Relaxed structures: Ti3W5

One point defect at a time was put into Ti3W5: W-on-Ti antisite (next to 8 Ti and 6 W); Ti-on-W antisite (next to 4 Ti and 4 W); W vacancy (next to 2 Ti and 6 W). The perfect cell has 24 atoms. Its lattice was held, and the atoms relaxed.

Ti3W5 (C2/m), relaxed in r2SCAN:
{"group": "C2/m", "cell": {"a": 10.054, "b": 3.167, "c": 8.998, "beta": 115.86}, "sites": [["Ti", "2a", 0, 0, 0], ["Ti", "4i", 0.2377, 0, 0.8638], ["W", "2c", 0, 0, 0.5], ["W", "4i", 0.0063, 0.5, 0.2563], ["W", "4i", 0.2478, 0, 0.3762]]}

Ti3W5 (C2/m), relaxed in PBEsol:
{"group": "C2/m", "cell": {"a": 9.988, "b": 3.146, "c": 8.928, "beta": 115.9}, "sites": [["Ti", "2a", 0, 0, 0], ["Ti", "4i", 0.2392, 0, 0.8654], ["W", "2c", 0, 0, 0.5], ["W", "4i", 0.0049, 0.5, 0.2549], ["W", "4i", 0.2475, 0, 0.3754]]}

Ti3W5 (C2/m), relaxed in r2SCAN+SOC:
{"group": "C2/m", "cell": {"a": 10.047, "b": 3.165, "c": 9.012, "beta": 115.86}, "sites": [["Ti", "2a", 0, 0, 0], ["Ti", "4i", 0.2378, 0, 0.8643], ["W", "2c", 0, 0, 0.5], ["W", "4i", 0.0065, 0.5, 0.2564], ["W", "4i", 0.248, 0, 0.3763]]}

A neutral Ti-on-W antisite (next to 4 Ti and 4 W) in Ti3W5 (C2/m), 24-atom cell, relaxed in r2SCAN:
24
Lattice="4.995 -4.7499 -0.5667 -4.995 -4.7499 0.5667 2.9875 0 -8.4874" pbc="T T T"
Ti 5.196 -4.75 -7.603
Ti 0.183 -6.37 -7.059
Ti 0.183 -3.13 -7.059
W 2.291 -7.901 -6.318
Ti 2.295 -4.75 -6.303
W 2.291 -1.599 -6.318
W 4.358 -6.344 -5.565
W 4.358 -3.156 -5.565
W -0.644 -4.75 -5.015
W 1.481 -6.349 -4.229
W 1.481 -3.151 -4.229
W -3.494 -4.75 -3.675
W 3.636 -4.75 -3.499
W -1.354 -6.333 -2.909
W -1.354 -3.167 -2.909
W 0.706 -7.92 -2.167
W 0.7 -4.75 -2.168
W 0.706 -1.58 -2.167
Ti 2.779 -6.315 -1.418
Ti 2.779 -3.185 -1.418
Ti -2.206 -4.75 -0.861
Ti 4.995 -4.75 -0.572
Ti 0.001 -6.369 -0.047
Ti 0.001 -3.131 -0.047

A neutral Ti-on-W antisite (next to 4 Ti and 4 W) in Ti3W5 (C2/m), 24-atom cell, relaxed in PBEsol:
24
Lattice="4.9621 -4.7191 -0.5629 -4.9621 -4.7191 0.5629 2.969 0 -8.4196" pbc="T T T"
Ti 5.149 -4.719 -7.555
Ti 0.176 -6.318 -7.016
Ti 0.176 -3.12 -7.016
W 2.265 -7.851 -6.28
Ti 2.274 -4.719 -6.256
W 2.265 -1.587 -6.28
W 4.326 -6.302 -5.529
W 4.326 -3.136 -5.529
W -0.641 -4.719 -4.982
W 1.473 -6.304 -4.197
W 1.473 -3.134 -4.197
W -3.472 -4.719 -3.649
W 3.614 -4.719 -3.462
W -1.344 -6.292 -2.879
W -1.344 -3.146 -2.879
W 0.712 -7.868 -2.14
W 0.707 -4.719 -2.139
W 0.712 -1.57 -2.14
Ti 2.775 -6.276 -1.396
Ti 2.775 -3.162 -1.396
Ti -2.184 -4.719 -0.847
Ti 4.962 -4.719 -0.569
Ti -0.001 -6.326 -0.037
Ti -0.001 -3.113 -0.037

A neutral Ti-on-W antisite (next to 4 Ti and 4 W) in Ti3W5 (C2/m), 24-atom cell, relaxed in r2SCAN+SOC:
24
Lattice="4.9911 -4.7471 -0.5687 -4.9911 -4.7471 0.5687 2.9868 0 -8.503" pbc="T T T"
Ti 5.19 -4.747 -7.624
Ti 0.185 -6.365 -7.077
Ti 0.185 -3.129 -7.077
W 2.292 -7.898 -6.329
Ti 2.298 -4.747 -6.319
W 2.292 -1.596 -6.329
W 4.358 -6.341 -5.575
W 4.358 -3.154 -5.575
W -0.64 -4.747 -5.021
W 1.481 -6.344 -4.237
W 1.481 -3.15 -4.237
W -3.49 -4.747 -3.681
W 3.631 -4.747 -3.507
W -1.354 -6.329 -2.915
W -1.354 -3.165 -2.915
W 0.705 -7.915 -2.171
W 0.699 -4.747 -2.172
W 0.705 -1.579 -2.171
Ti 2.776 -6.315 -1.418
Ti 2.776 -3.18 -1.418
Ti -2.204 -4.747 -0.857
Ti 4.992 -4.747 -0.573
Ti 0 -6.364 -0.042
Ti 0 -3.13 -0.042

A neutral W vacancy (next to 2 Ti and 6 W) in Ti3W5 (C2/m), 24-atom cell, relaxed in r2SCAN:
23
Lattice="4.995 -4.7499 -0.5667 -4.995 -4.7499 0.5667 2.9875 0 -8.4874" pbc="T T T"
Ti 5.246 -4.75 -7.637
Ti 0.121 -6.223 -6.947
Ti 0.121 -3.277 -6.947
W 2.324 -7.946 -6.309
W 2.297 -4.75 -6.324
W 2.324 -1.554 -6.309
W 4.362 -6.328 -5.578
W 4.362 -3.171 -5.578
W 1.498 -6.32 -4.269
W 1.498 -3.18 -4.269
W -3.461 -4.75 -3.68
W 3.653 -4.75 -3.497
W -1.322 -6.301 -2.946
W -1.322 -3.199 -2.946
W 0.698 -7.902 -2.188
W 0.711 -4.75 -2.217
W 0.698 -1.598 -2.188
Ti 2.769 -6.376 -1.412
Ti 2.769 -3.124 -1.412
Ti -2.239 -4.75 -0.805
Ti 4.943 -4.75 -0.638
Ti -0.011 -6.367 -0.004
Ti -0.011 -3.133 -0.004

A neutral W vacancy (next to 2 Ti and 6 W) in Ti3W5 (C2/m), 24-atom cell, relaxed in PBEsol:
23
Lattice="4.9621 -4.7191 -0.5629 -4.9621 -4.7191 0.5629 2.969 0 -8.4196" pbc="T T T"
Ti 5.194 -4.719 -7.586
Ti 0.118 -6.184 -6.897
Ti 0.118 -3.254 -6.897
W 2.299 -7.899 -6.272
W 2.275 -4.719 -6.286
W 2.299 -1.54 -6.272
W 4.331 -6.287 -5.54
W 4.331 -3.152 -5.54
W 1.488 -6.28 -4.234
W 1.488 -3.158 -4.234
W -3.444 -4.719 -3.648
W 3.626 -4.719 -3.463
W -1.315 -6.261 -2.919
W -1.315 -3.178 -2.919
W 0.706 -7.851 -2.16
W 0.714 -4.719 -2.183
W 0.706 -1.587 -2.16
Ti 2.765 -6.335 -1.393
Ti 2.765 -3.103 -1.393
Ti -2.206 -4.719 -0.796
Ti 4.909 -4.719 -0.635
Ti -0.014 -6.326 -0.003
Ti -0.014 -3.112 -0.003

A neutral W vacancy (next to 2 Ti and 6 W) in Ti3W5 (C2/m), 24-atom cell, relaxed in r2SCAN+SOC:
23
Lattice="4.9911 -4.7471 -0.5687 -4.9911 -4.7471 0.5687 2.9868 0 -8.503" pbc="T T T"
Ti 5.243 -4.747 -7.657
Ti 0.123 -6.219 -6.96
Ti 0.123 -3.275 -6.96
W 2.326 -7.942 -6.319
W 2.3 -4.747 -6.336
W 2.326 -1.553 -6.319
W 4.361 -6.324 -5.587
W 4.361 -3.171 -5.587
W 1.496 -6.315 -4.276
W 1.496 -3.179 -4.276
W -3.46 -4.747 -3.685
W 3.647 -4.747 -3.506
W -1.324 -6.295 -2.955
W -1.324 -3.199 -2.955
W 0.696 -7.897 -2.194
W 0.713 -4.747 -2.215
W 0.696 -1.597 -2.194
Ti 2.768 -6.373 -1.413
Ti 2.768 -3.122 -1.413
Ti -2.236 -4.747 -0.803
Ti 4.937 -4.747 -0.641
Ti -0.008 -6.364 -0.004
Ti -0.008 -3.131 -0.004
